Relaxed structures: TaWSe4

A uniaxial stress strained TaWSe4 along [1-100]. Positive strain is tensile. The atoms and the rest of the lattice relaxed, so that the only stress is the imposed one.

TaWSe4 (P-3m1), -1.6% uniaxial strain along [1-100], relaxed in PBE+D3(BJ) (VASP):
{"group": "C2/m", "cell": {"a": 5.715, "b": 3.368, "c": 25.449, "beta": 90.02}, "sites": [["Se", "4i", 0.1684, 0.5, 0.81], ["Se", "4i", 0.1685, 0.5, 0.3071], ["Se", "4i", 0.1687, 0.5, 0.9409], ["Se", "4i", 0.1688, 0.5, 0.4418], ["Ta", "4i", 0.1662, 0.5, 0.6255], ["W", "4i", 0.1663, 0.5, 0.1245]]}

TaWSe4 (P-3m1), -0.8% uniaxial strain along [1-100], relaxed in PBE+D3(BJ) (VASP):
{"group": "C2/m", "cell": {"a": 5.761, "b": 3.36, "c": 25.437, "beta": 90.01}, "sites": [["Se", "4i", 0.1676, 0.5, 0.8101], ["Se", "4i", 0.1676, 0.5, 0.3072], ["Se", "4i", 0.1677, 0.5, 0.9408], ["Se", "4i", 0.1677, 0.5, 0.4417], ["Ta", "4i", 0.1665, 0.5, 0.6255], ["W", "4i", 0.1664, 0.5, 0.1245]]}

TaWSe4 (P-3m1), +0.8% uniaxial strain along [1-100], relaxed in PBE+D3(BJ) (VASP):
{"group": "C2/m", "cell": {"a": 5.854, "b": 3.347, "c": 25.398, "beta": 90.01}, "sites": [["Se", "4i", 0.1657, 0.5, 0.5585], ["Se", "4i", 0.1657, 0.5, 0.0593], ["Se", "4i", 0.1658, 0.5, 0.6927], ["Se", "4i", 0.1658, 0.5, 0.1896], ["Ta", "4i", 0.1669, 0.5, 0.3745], ["W", "4i", 0.1669, 0.5, 0.8756]]}

TaWSe4 (P-3m1), +1.6% uniaxial strain along [1-100], relaxed in PBE+D3(BJ) (VASP):
{"group": "C2/m", "cell": {"a": 5.901, "b": 3.34, "c": 25.376, "beta": 90.02}, "sites": [["Se", "4i", 0.1648, 0.5, 0.5586], ["Se", "4i", 0.165, 0.5, 0.0594], ["Se", "4i", 0.165, 0.5, 0.6926], ["Se", "4i", 0.1652, 0.5, 0.1895], ["Ta", "4i", 0.167, 0.5, 0.3745], ["W", "4i", 0.167, 0.5, 0.8756]]}

TaWSe4 (P-3m1), +1.6% uniaxial strain along [1-100], other dimensions held, relaxed in PBE+D3(BJ) (VASP):
{"group": "C2/m", "cell": {"a": 5.901, "b": 3.353, "c": 25.419, "beta": 90.0}, "sites": [["Se", "4i", 0.1652, 0.5, 0.5588], ["Se", "4i", 0.1652, 0.5, 0.6924], ["Se", "4i", 0.1654, 0.5, 0.0596], ["Se", "4i", 0.1654, 0.5, 0.1894], ["Ta", "4i", 0.167, 0.5, 0.3745], ["W", "4i", 0.1669, 0.5, 0.8756]]}
